Crystal record: Nb4FeS8 (F-43m)

Nb4FeS8 was modelled from V4GaS8 (F-43m) by replacing Ga by Fe, then replacing V by Nb.

PBEsol: plane-wave DFT (VASP), gave the structure
PET-OMat-S: machine-learned potential, relaxed for itself
r2SCAN: meta-GGA DFT (VASP), at the PBEsol geometry

Computing times, on virtual CPUs of a shared Intel Xeon server
Method | k-points | One run
PBEsol (VASP) | 6×6×6 | 2.6 min on 6 CPUs
r2SCAN (VASP) | 6×6×6 | 9.4 min on 4 CPUs
PET-OMat-S | n/a | under 1 s on 1 CPU
One run is the wall time to compute the 13-atom cell from scratch, at fixed geometry with those k-points, plus any analysis of its bands, orbitals and charges, which differs between methods.

The formation energy's elemental references include the S8 molecule. The density of states is a broadened average over interpolated bands, and can be 20% or more from the value at the Fermi level itself. The spins were started parallel, and another order may lie lower.

The crystal is cubic (F-43m). Its primitive cell in extended XYZ format, in Å:
13
Lattice="-4.9363 -3.4905 -3.4905 0 -6.981 0 -4.9363 -3.4905 3.4905" pbc="T T T"
S -8.573 -8.819 0
S -6.236 -10.472 -1.652
S -8.573 -12.124 0
S -6.236 -10.472 1.652
S -3.62 -8.842 0
S -6.252 -6.981 -1.861
S -3.62 -5.12 0
S -6.252 -6.981 1.861
Nb -5.997 -5.481 0
Nb -3.876 -6.981 -1.5
Nb -5.997 -8.481 0
Nb -3.876 -6.981 1.5
Fe 0 0 0

Property | Method and value
Formation energy (eV/atom) | PBEsol gives −0.985, PET-OMat-S gives −0.899
Spin moment per atom (μB) | PBEsol gives 0.32, r2SCAN gives 0.31
Volume per atom (Å³) | PBEsol gives 18.51, PET-OMat-S gives 19.58
Bulk modulus (GPa) | PET-OMat-S gives 80
Density of states within 0.4 eV of E_F (states/eV per atom) | PBEsol gives 0.70, r2SCAN gives 0.54

It has no band gap in PBEsol, and the states at the Fermi level are mainly Fe d and Nb d.

At 0 K, PET-OMat-S finds no imaginary vibration at the zone centre.